Zr3Ir6FeCo2 (C2/m)

Zr3Ir6FeCo2 was built from ZrIr2Co (P4/mmm) by replacing 33.3% of the Co by Fe in an ordered pattern.

Method
The geometry is from PBEsol (our DFT code, 420 eV cutoff) under symmetry constraints. Single-point runs followed with MS-B86bl (VASP). Values from the machine-learned potential PET-OMat-S follow a separate relaxation.

Computing times, on virtual CPUs of a shared AMD EPYC server
Method | k-points | One run
PBEsol (our DFT code) | 6×6×5 | 2.5 min on 1 CPU
MS-B86bl (VASP) | 6×6×5 | not given
r2SCAN (our DFT code) | 6×6×5 | 97 s on 2 CPUs
HSE06 (our DFT code) | 6×6×5 | 3.9 min on 16 CPUs
PET-OMat-S | n/a | under 1 s on 1 CPU
PBEsol+DMFT (w2dynamics) | 8×8×6 | not given
One run is the wall time to compute the 12-atom cell from scratch, at fixed geometry with those k-points, plus any analysis of its bands, orbitals and charges, which differs between methods. DMFT's k-points and times are for primitive cells, which can have fewer atoms, and one run covers its bands and all the iterations of its loop.

MS-B86bl is a meta-GGA “made simple”, meant for molecules on metals. Bulk Zr3Ir6FeCo2 was computed with parallel spins. At its relaxed geometry under PBEsol, the lower of two antiparallel starts ends about 40 meV per magnetic atom lower, so the moment, gap and stability given are not the ground state's.

Structure
The crystal is monoclinic (C2/m). Its primitive cell in POSCAR format:
Zr3Ir6FeCo2
1.0
3.8898 0.0025 3.8254
0.0025 3.8898 3.8254
-3.8906 -3.8906 3.8236
Fe Co Zr Ir
1 2 3 6
Direct
0.1667 0.1667 0.6667
0.4985 0.4985 0.9976
0.8348 0.8348 0.3357
0.9958 0.9958 0.0048
0.3376 0.3376 0.3285
0.6667 0.6667 0.6667
0.9983 0.497 0.9995
0.3351 0.8363 0.3339
0.6667 0.1667 0.6667
0.497 0.9983 0.9995
0.8363 0.3351 0.3339
0.1667 0.6667 0.6667

Properties
Property | PBEsol | PET-OMat-S | MS-B86bl
Formation energy (eV/atom) | −0.531 | −0.539 | n/a
Spin moment per atom (μB) | 0.18 | n/a | 0.19
Volume per atom (Å³) | 14.46 | 14.93 | n/a
Bulk modulus (GPa) | 255 | 227 | n/a

It has no band gap in PBEsol, and the states at the Fermi level are mainly Ir d and Co d. r2SCAN in our DFT code disagrees on the spin moment per atom, giving 0.70 μB. The hybrid HISS in our DFT code has no result, as its electronic state failed the program's own checks. Dynamical mean-field theory (PBEsol+DMFT in w2dynamics; U = 7.3 eV and J = 0.88 eV on Co d; U = 6.6 eV and J = 0.82 eV on Fe d) describes the paramagnet at 600 K. Such results depend on U and J. The paramagnet is a metal whose quasiparticles are damped, so its mass enhancement is rough. It has a mass enhancement of 2.3 and unscreened d moments of up to 1.9 μB.

Stability
At 0 K, PBEsol finds no imaginary vibration at the zone centre.